Crystal record: Pt5S2Se8 (C2/m)

The starting structure is that of PtSe2 (P-3m1), with 1/5 of the Se replaced by S in one ordered arrangement.

Structure relaxed by PBE+D3(BJ) in the program VASP. Also run on that structure: r2SCAN (VASP).

Computing times, on virtual CPUs of a shared server
Method | k-points | One run
PBE+D3(BJ) (VASP) | 9×5×9 | 3.8 min on 6 CPUs
r2SCAN (VASP) | 9×5×9 | 3.4 min on 12 CPUs
One run is the wall time to compute the 15-atom cell from scratch, at fixed geometry with those k-points, plus any analysis of its bands, orbitals and charges, which differs between methods.

The density of states is a broadened average over interpolated bands, and can be 20% or more from the value at the Fermi level itself. The formation energy's elemental references include the S8 molecule.

The crystal is monoclinic (C2/m). Its primitive cell in extended XYZ format, in Å:
15
Lattice="0 3.7292 0 -3.0435 0 7.4731 10.78 -1.8646 -0.8741" pbc="T T T"
S 1.493 0 0.423
S 6.244 1.865 6.176
Se 6.455 0 0.206
Se 1.282 1.865 6.393
Se 3.633 1.865 1.912
Se 0.9 0 3.634
Se 9.642 0 1.377
Se -1.905 1.865 5.222
Se 6.837 1.865 2.965
Se 4.104 0 4.687
Pt 2.496 1.865 4.166
Pt -0.327 0 5.824
Pt 0 1.865 0
Pt 8.064 1.865 0.775
Pt 5.24 0 2.434

Formation energy (eV/atom): PBE+D3(BJ) gives −0.390
Volume per atom (Å³): PBE+D3(BJ) gives 19.37
Density of states within 0.4 eV of E_F (states/eV per atom): PBE+D3(BJ) gives 0.24, r2SCAN gives 0.19

It has no band gap in PBE+D3(BJ), and the states at the Fermi level are mainly Pt d and Se p. Local-orbital optB88-vdW in the program CP2K disagrees on the volume per atom, giving 21.35 Å³.